Relaxed structures: AgReO4

In AgReO4, every Re atom was replaced by Tc or I. Each began in the structure of AgReO4, and the atoms and the lattice relaxed within its symmetry.

AgReO4 (I41/a), relaxed in LAK (VASP):
{"group": "I4_1/a", "origin": 2, "cell": {"a": 5.421, "c": 11.758}, "sites": [["Ag", "4a", 0, 0.25, 0.125], ["O", "16f", 0.1375, 0.48, 0.7093], ["Re", "4b", 0, 0.25, 0.625]]}

AgIO4 (I41/a), relaxed in PBEsol (VASP):
{"group": "I4_1/a", "origin": 2, "cell": {"a": 5.285, "c": 11.64}, "sites": [["Ag", "4a", 0, 0.25, 0.125], ["I", "4b", 0, 0.25, 0.625], ["O", "16f", 0.1621, 0.493, 0.7081]]}

AgIO4 (I41/a), relaxed in LAK (VASP):
{"group": "I4_1/a", "origin": 2, "cell": {"a": 5.412, "c": 12.072}, "sites": [["Ag", "4a", 0, 0.25, 0.125], ["I", "4b", 0, 0.25, 0.625], ["O", "16f", 0.1479, 0.4858, 0.7062]]}
